Computed properties of Pd7Si (Fm-3m)

Pd7Si was modelled from Ni7Si (Fm-3m) by replacing Ni by Pd.

Method
Structure relaxed by PBEsol in the program GPAW. Relaxed separately: the machine-learned potential PET-OMat-S and r2SCAN (VASP).

Computing times, on virtual CPUs of a shared AMD EPYC server
Method | k-points | One run
PBEsol (GPAW) | 9×9×9 | 93 s on 8 CPUs
TM (VASP) | 9×9×9 | not given
r2SCAN (VASP) | 9×9×9 | not given
PET-OMat-S | n/a | 1.1 s on 1 CPU
PBEsol+DMFT (w2dynamics) | 14×14×14 | not given
One run is the wall time to compute the 8-atom cell from scratch, at fixed geometry with those k-points, plus any analysis of its bands, orbitals and charges, which differs between methods. DMFT's k-points and times are for primitive cells, which can have fewer atoms, and one run covers its bands and all the iterations of its loop.

A machine-learned potential finds that this structure, once disturbed, distorts and gains at least 43 meV per atom. The density of states is a broadened average over interpolated bands, and can be 20% or more from the value at the Fermi level itself.

Properties
Property | Method and value
Formation energy (eV/atom) | PBEsol gives −0.237, PET-OMat-S gives −0.212, r2SCAN gives −0.202
Volume per atom (Å³) | PBEsol gives 14.29, PET-OMat-S gives 14.94, r2SCAN gives 14.60
Bulk modulus (GPa) | PET-OMat-S gives 175
Density of states at E_F (states/eV per atom) | PBEsol gives 1.26, r2SCAN gives 1.19

It has no band gap in PBEsol, and the states at the Fermi level are mainly Pd d. Dynamical mean-field theory (PBEsol+DMFT in w2dynamics; U = 5.1 eV and J = 0.7 eV on Pd d) describes the paramagnet at 600 K. Such results depend on U and J. The paramagnet is a Fermi liquid. It has a mass enhancement of 1.1 and no large unscreened d moment.

Stability
At 0 K, PET-OMat-S finds it unstable, with imaginary vibration at the zone centre (down to 81i cm⁻¹).

Structure
data_Pd7Si
_symmetry_space_group_name_H-M 'Fm-3m'
_symmetry_Int_Tables_number 225
_cell_length_a 7.705
_cell_length_b 7.705
_cell_length_c 7.705
_cell_angle_alpha 90
_cell_angle_beta 90
_cell_angle_gamma 90
loop_
_atom_site_label
_atom_site_fract_x
_atom_site_fract_y
_atom_site_fract_z
Si1 0 0 0.5
Pd1 0 0 0
Pd2 0 0.25 0.25